Relaxed structures: ScPtIn2

One point defect at a time was put into ScPtIn2: Pt-on-In antisite (4-fold site); O interstitial. The perfect cell has 32 atoms. Its lattice was held, and the atoms relaxed.

ScPtIn2 (C2/m), relaxed in PBEsol:
{"group": "C2/m", "cell": {"a": 6.333, "b": 6.333, "c": 8.53, "beta": 111.79}, "sites": [["In", "4e", 0.25, 0.25, 0], ["In", "4i", 0.1441, 0.5, 0.2901], ["Pt", "4h", 0, 0.2486, 0.5], ["Sc", "4i", 0.1414, 0, 0.2819]]}

A neutral Pt-on-In antisite (4-fold site) in ScPtIn2 (C2/m), 32-atom cell, relaxed in PBEsol:
32
Lattice="-2.2389 -2.2389 7.9205 8.9558 0 0 0 8.9558 0" pbc="T T T"
Sc 0.033 0.033 2.131
Sc 4.435 4.435 2.076
In 2.248 2.248 2.159
In 6.744 2.25 2.338
In 2.25 6.744 2.338
Sc 4.547 -0.036 2.358
Sc -0.036 4.547 2.358
In 6.7 6.7 2.385
Pt 2.253 0.11 3.962
Pt 6.924 0.05 3.986
Pt 0.11 2.253 3.962
Pt 4.4 2.292 3.98
Pt 2.292 4.4 3.98
Pt 6.406 4.412 4.013
Pt 4.412 6.406 4.013
Pt 0.05 6.924 3.986
In 4.543 -0.088 5.493
In -0.088 4.543 5.493
Sc 6.646 2.278 5.623
Sc 2.278 6.646 5.623
Sc 6.662 6.662 5.61
Sc 2.317 2.317 5.734
In 0.078 0.078 5.764
Pt 4.396 4.396 5.99
In 2.331 -0.052 7.887
In 6.655 0.032 7.88
In -0.052 2.331 7.887
In 4.501 2.286 7.898
In 2.286 4.501 7.898
In 6.642 4.474 7.863
In 4.474 6.642 7.863
In 0.032 6.655 7.88

A neutral Pt-on-In antisite (4-fold site) in ScPtIn2 (C2/m), 32-atom cell, relaxed in r2SCAN:
32
Lattice="-2.2628 -2.2628 7.9486 9.0514 0 0 0 9.0514 0" pbc="T T T"
Sc 4.477 4.477 2.116
Sc 0.036 0.036 2.157
In 2.273 2.273 2.193
Sc 4.606 -0.04 2.356
In 6.827 2.283 2.356
Sc -0.04 4.606 2.356
In 2.283 6.827 2.356
In 6.762 6.762 2.426
Pt 2.307 0.11 3.974
Pt 6.997 0.058 3.992
Pt 0.11 2.307 3.974
Pt 4.47 2.269 3.969
Pt 6.46 4.449 4.049
Pt 2.269 4.47 3.969
Pt 4.449 6.46 4.049
Pt 0.058 6.997 3.992
In 4.598 -0.105 5.511
In -0.105 4.598 5.511
Sc 6.713 2.294 5.644
Sc 2.294 6.713 5.644
Sc 6.746 6.746 5.616
In 0.092 0.092 5.74
Sc 2.362 2.362 5.718
Pt 4.41 4.41 6.025
In 2.348 -0.043 7.908
In 6.738 0.034 7.908
In -0.043 2.348 7.908
In 4.544 2.312 7.937
In 2.312 4.544 7.937
In 6.707 4.525 7.887
In 0.034 6.738 7.908
In 4.525 6.707 7.887

A neutral O interstitial in ScPtIn2 (C2/m), 32-atom cell, relaxed in PBEsol:
33
Lattice="-2.2389 -2.2389 7.9205 8.9558 0 0 0 8.9558 0" pbc="T T T"
In 6.718 0.041 0.069
In 4.417 2.268 0.103
In 6.727 4.508 0.141
In 4.575 6.702 0.114
In 2.225 8.877 0.051
In 0.003 6.739 0.426
Sc 0.183 4.304 2.047
Sc 4.455 0.012 2.278
In 2.188 2.06 2.291
In 6.635 2.214 2.34
Sc -0.076 0.039 2.359
Sc 4.596 4.525 2.399
In 2.421 6.661 2.363
In 6.665 6.908 2.523
Pt 7.182 4.52 3.585
Pt 2.247 4.303 3.756
Pt 0.169 6.599 3.906
Pt 2.184 -0.089 3.995
Pt -0.092 2.173 4.133
Pt 4.35 2.271 4.067
Pt 6.535 0.199 4.171
Pt 4.488 6.886 4.24
In -0.078 -0.135 5.605
In 0.244 4.465 5.643
In 4.237 4.543 5.612
Sc 2.199 2.181 5.746
Sc 6.617 2.53 5.742
Sc 6.765 6.516 5.663
In 4.373 0.109 5.826
Sc 2.218 6.745 5.822
O 6.475 4.538 6.108
In -2.194 -0.05 7.817
In 0.056 2.263 7.87

A neutral O interstitial in ScPtIn2 (C2/m), 32-atom cell, relaxed in r2SCAN:
33
Lattice="-2.2628 -2.2628 7.9486 9.0514 0 0 0 9.0514 0" pbc="T T T"
In 6.781 0.072 0.086
In 4.467 2.293 0.108
In 4.623 6.777 0.105
In 2.257 8.958 0.051
In 6.802 4.54 0.16
In 0.022 6.804 0.442
Sc 0.201 4.33 2.053
Sc 4.504 0.017 2.311
In 2.212 2.062 2.315
Sc -0.074 0.053 2.36
In 6.699 2.224 2.395
Sc 4.645 4.563 2.389
In 2.464 6.731 2.403
In 6.739 7.011 2.529
Pt 7.248 4.594 3.532
Pt 2.292 4.337 3.721
Pt 0.167 6.683 3.904
Pt 2.199 -0.1 4.005
Pt 4.401 2.313 4.102
Pt 6.607 0.191 4.231
Pt -0.124 2.183 4.183
Pt 4.57 6.952 4.276
In -0.073 -0.15 5.62
In 0.263 4.515 5.59
In 4.264 4.602 5.624
Sc 6.848 6.547 5.677
In 4.404 0.114 5.825
Sc 2.22 2.203 5.762
Sc 6.672 2.588 5.756
Sc 2.247 6.824 5.837
O 6.484 4.589 6.178
In -2.209 -0.057 7.823
In 0.058 2.305 7.877
